Relaxed structures: Y2Ir3Si5

In Y2Ir3Si5, one Si atom in 20 (site 1 of 3) was replaced by Al or Pb. All runs used one cell of 40 atoms, in which the atoms and the lattice relaxed.

Y2Ir3Si5 (C2/c), relaxed in r2SCAN:
{"group": "C2/c", "cell": {"a": 12.818, "b": 9.938, "c": 5.815, "beta": 116.96}, "sites": [["Ir", "4e", 0, 0, 0.75], ["Ir", "8f", 0.1396, 0.3857, 0.6398], ["Si", "4e", 0, 0.4999, 0.25], ["Si", "8f", 0.106, 0.1549, 0.6059], ["Si", "8f", 0.2265, 0.0001, 0.4765], ["Y", "8f", 0.1306, 0.2708, 0.1307]]}

Y2Ir3Si5 (C2/c), relaxed in PBEsol:
{"group": "C2/c", "cell": {"a": 12.751, "b": 9.909, "c": 5.779, "beta": 116.94}, "sites": [["Ir", "4e", 0, 0, 0.75], ["Ir", "8f", 0.1397, 0.3863, 0.6399], ["Si", "4e", 0, 0.4999, 0.25], ["Si", "8f", 0.1055, 0.1562, 0.6055], ["Si", "8f", 0.2257, 0, 0.4757], ["Y", "8f", 0.1308, 0.2706, 0.1309]]}

Al substituting for Si (site 1 of 3) in Y2Ir3Si5 (C2/c), 1 in 20, relaxed in r2SCAN:
{"group": "C2", "cell": {"a": 12.839, "b": 9.964, "c": 11.608, "beta": 116.86}, "sites": [["Al", "2a", 0, 0.4995, 0], ["Ir", "2a", 0, 0.9996, 0], ["Ir", "2b", 0, 0.0004, 0.5], ["Ir", "4c", 0.0009, 0, 0.7506], ["Ir", "4c", 0.1388, 0.3864, 0.6952], ["Ir", "4c", 0.1392, 0.6149, 0.4439], ["Ir", "4c", 0.1428, 0.6168, 0.9439], ["Ir", "4c", 0.1432, 0.3818, 0.1991], ["Si", "2b", 0, 0.5004, 0.5], ["Si", "4c", 0.0007, 0.5002, 0.2468], ["Si", "4c", 0.1056, 0.8452, 0.9275], ["Si", "4c", 0.1058, 0.1534, 0.1783], ["Si", "4c", 0.1059, 0.1556, 0.6782], ["Si", "4c", 0.1061, 0.8458, 0.4276], ["Si", "4c", 0.2253, 0.9978, 0.1127], ["Si", "4c", 0.2254, 0.0022, 0.6128], ["Si", "4c", 0.2271, 0.9999, 0.3642], ["Si", "4c", 0.2288, 0, 0.8639], ["Y", "4c", 0.1291, 0.7293, 0.689], ["Y", "4c", 0.1304, 0.2711, 0.4409], ["Y", "4c", 0.1308, 0.268, 0.9399], ["Y", "4c", 0.1321, 0.7316, 0.1914]]}

Al substituting for Si (site 1 of 3) in Y2Ir3Si5 (C2/c), 1 in 20, relaxed in PBEsol:
{"group": "C2", "cell": {"a": 12.778, "b": 9.932, "c": 11.536, "beta": 116.82}, "sites": [["Al", "2a", 0, 0.4995, 0], ["Ir", "2a", 0, 0.9996, 0], ["Ir", "2b", 0, 0.0003, 0.5], ["Ir", "4c", 0.0008, 0, 0.7505], ["Ir", "4c", 0.1389, 0.387, 0.6954], ["Ir", "4c", 0.1394, 0.6142, 0.4439], ["Ir", "4c", 0.1431, 0.6159, 0.9438], ["Ir", "4c", 0.1435, 0.3828, 0.1995], ["Si", "2b", 0, 0.5003, 0.5], ["Si", "4c", 0.0007, 0.5001, 0.247], ["Si", "4c", 0.1049, 0.8437, 0.9271], ["Si", "4c", 0.1053, 0.1569, 0.678], ["Si", "4c", 0.1053, 0.1549, 0.178], ["Si", "4c", 0.1057, 0.8444, 0.4273], ["Si", "4c", 0.2243, 0.9977, 0.1123], ["Si", "4c", 0.2243, 0.0024, 0.6121], ["Si", "4c", 0.2263, 0, 0.3636], ["Si", "4c", 0.2275, 0, 0.8634], ["Y", "4c", 0.1294, 0.7293, 0.6891], ["Y", "4c", 0.1308, 0.271, 0.4411], ["Y", "4c", 0.1311, 0.2679, 0.9401], ["Y", "4c", 0.1325, 0.7318, 0.1915]]}

Pb substituting for Si (site 1 of 3) in Y2Ir3Si5 (C2/c), 1 in 20, relaxed in r2SCAN:
{"group": "C2", "cell": {"a": 12.992, "b": 9.925, "c": 11.673, "beta": 116.68}, "sites": [["Ir", "2a", 0, 0.0051, 0], ["Ir", "2b", 0, 0.9958, 0.5], ["Ir", "4c", 0.001, 0.0003, 0.2508], ["Ir", "4c", 0.1392, 0.606, 0.4382], ["Ir", "4c", 0.143, 0.3822, 0.6937], ["Ir", "4c", 0.1474, 0.3903, 0.218], ["Ir", "4c", 0.1506, 0.6222, 0.9393], ["Pb", "2a", 0, 0.5023, 0], ["Si", "2b", 0, 0.4949, 0.5], ["Si", "4c", 0.0115, 0.5009, 0.7485], ["Si", "4c", 0.1032, 0.8377, 0.4218], ["Si", "4c", 0.1046, 0.1529, 0.6785], ["Si", "4c", 0.1062, 0.1593, 0.1834], ["Si", "4c", 0.1065, 0.8502, 0.9255], ["Si", "4c", 0.2147, 0.9954, 0.5978], ["Si", "4c", 0.2226, 0.0037, 0.12], ["Si", "4c", 0.2246, 0.9968, 0.3658], ["Si", "4c", 0.2286, 0.0036, 0.8611], ["Y", "4c", 0.1308, 0.2684, 0.4428], ["Y", "4c", 0.1318, 0.7347, 0.1914], ["Y", "4c", 0.1327, 0.2685, 0.9408], ["Y", "4c", 0.1333, 0.7278, 0.6857]]}

Pb substituting for Si (site 1 of 3) in Y2Ir3Si5 (C2/c), 1 in 20, relaxed in PBEsol:
{"group": "C2", "cell": {"a": 12.946, "b": 9.876, "c": 11.59, "beta": 116.56}, "sites": [["Ir", "2a", 0, 0.007, 0], ["Ir", "2b", 0, 0.9941, 0.5], ["Ir", "4c", 0.0011, 0.0003, 0.2509], ["Ir", "4c", 0.1392, 0.6028, 0.4359], ["Ir", "4c", 0.1437, 0.3827, 0.6937], ["Ir", "4c", 0.1471, 0.3932, 0.2202], ["Ir", "4c", 0.1514, 0.6221, 0.9398], ["Pb", "2a", 0, 0.5026, 0], ["Si", "2b", 0, 0.4941, 0.5], ["Si", "4c", 0.0136, 0.501, 0.7501], ["Si", "4c", 0.1022, 0.8346, 0.4204], ["Si", "4c", 0.1036, 0.154, 0.6781], ["Si", "4c", 0.1057, 0.162, 0.1836], ["Si", "4c", 0.106, 0.8497, 0.9255], ["Si", "4c", 0.2119, 0.9952, 0.5962], ["Si", "4c", 0.2215, 0.0038, 0.1196], ["Si", "4c", 0.2234, 0.997, 0.3654], ["Si", "4c", 0.2282, 0.0036, 0.8605], ["Y", "4c", 0.1312, 0.2675, 0.4434], ["Y", "4c", 0.1319, 0.7355, 0.1907], ["Y", "4c", 0.1331, 0.2687, 0.9417], ["Y", "4c", 0.134, 0.7275, 0.6852]]}
